Relaxed structures: Cd2Zn2S3Se

Biaxial strain was applied to Cd2Zn2S3Se in the (0001) plane. Positive strain is tensile. Indices refer to the conventional cell of the ordered crystal (P3m1). The atoms and the rest of the lattice relaxed, so that the only stress is the imposed one.

Cd2Zn2S3Se (P3m1), relaxed in PBEsol (VASP):
{"group": "P3m1", "cell": {"a": 3.995, "c": 13.179}, "sites": [["Cd", "1a", 0, 0, 0.0087], ["Cd", "1c", "2/3", "1/3", 0.7456], ["S", "1a", 0, 0, 0.1999], ["S", "1a", 0, 0, 0.6736], ["S", "1c", "2/3", "1/3", 0.936], ["Se", "1b", "1/3", "2/3", 0.4367], ["Zn", "1a", 0, 0, 0.4984], ["Zn", "1b", "1/3", "2/3", 0.251]]}

Cd2Zn2S3Se (P3m1), -3% biaxial strain in the (0001) plane, relaxed in PBEsol (VASP):
{"group": "P3m1", "cell": {"a": 3.875, "c": 13.484}, "sites": [["Cd", "1a", 0, 0, 0.0126], ["Cd", "1c", "2/3", "1/3", 0.7487], ["S", "1a", 0, 0, 0.1982], ["S", "1a", 0, 0, 0.6701], ["S", "1c", "2/3", "1/3", 0.9334], ["Se", "1b", "1/3", "2/3", 0.4336], ["Zn", "1a", 0, 0, 0.5002], ["Zn", "1b", "1/3", "2/3", 0.2532]]}

Cd2Zn2S3Se (P3m1), -1.5% biaxial strain in the (0001) plane, relaxed in PBEsol (VASP):
{"group": "P3m1", "cell": {"a": 3.935, "c": 13.33}, "sites": [["Cd", "1a", 0, 0, 0.0107], ["Cd", "1c", "2/3", "1/3", 0.7471], ["S", "1a", 0, 0, 0.1991], ["S", "1a", 0, 0, 0.6718], ["S", "1c", "2/3", "1/3", 0.9347], ["Se", "1b", "1/3", "2/3", 0.4352], ["Zn", "1a", 0, 0, 0.4992], ["Zn", "1b", "1/3", "2/3", 0.2521]]}

Cd2Zn2S3Se (P3m1), +1.5% biaxial strain in the (0001) plane, relaxed in PBEsol (VASP):
{"group": "P3m1", "cell": {"a": 4.055, "c": 13.032}, "sites": [["Cd", "1a", 0, 0, 0.0067], ["Cd", "1c", "2/3", "1/3", 0.7441], ["S", "1a", 0, 0, 0.2007], ["S", "1a", 0, 0, 0.6753], ["S", "1c", "2/3", "1/3", 0.9372], ["Se", "1b", "1/3", "2/3", 0.4382], ["Zn", "1a", 0, 0, 0.4977], ["Zn", "1b", "1/3", "2/3", 0.2501]]}

Cd2Zn2S3Se (P3m1), +3% biaxial strain in the (0001) plane, relaxed in PBEsol (VASP):
{"group": "P3m1", "cell": {"a": 4.115, "c": 12.887}, "sites": [["Cd", "1a", 0, 0, 0.0047], ["Cd", "1c", "2/3", "1/3", 0.7426], ["S", "1a", 0, 0, 0.2013], ["S", "1a", 0, 0, 0.677], ["S", "1c", "2/3", "1/3", 0.9384], ["Se", "1b", "1/3", "2/3", 0.4396], ["Zn", "1a", 0, 0, 0.497], ["Zn", "1b", "1/3", "2/3", 0.2494]]}

Cd2Zn2S3Se (P3m1), +3% biaxial strain in the (0001) plane, other dimensions held, relaxed in PBEsol (VASP):
{"group": "P3m1", "cell": {"a": 4.115, "c": 13.179}, "sites": [["Cd", "1a", 0, 0, 0.0059], ["Cd", "1c", "2/3", "1/3", 0.7437], ["S", "1a", 0, 0, 0.2], ["S", "1a", 0, 0, 0.6758], ["S", "1c", "2/3", "1/3", 0.9372], ["Se", "1b", "1/3", "2/3", 0.4385], ["Zn", "1a", 0, 0, 0.4983], ["Zn", "1b", "1/3", "2/3", 0.2506]]}
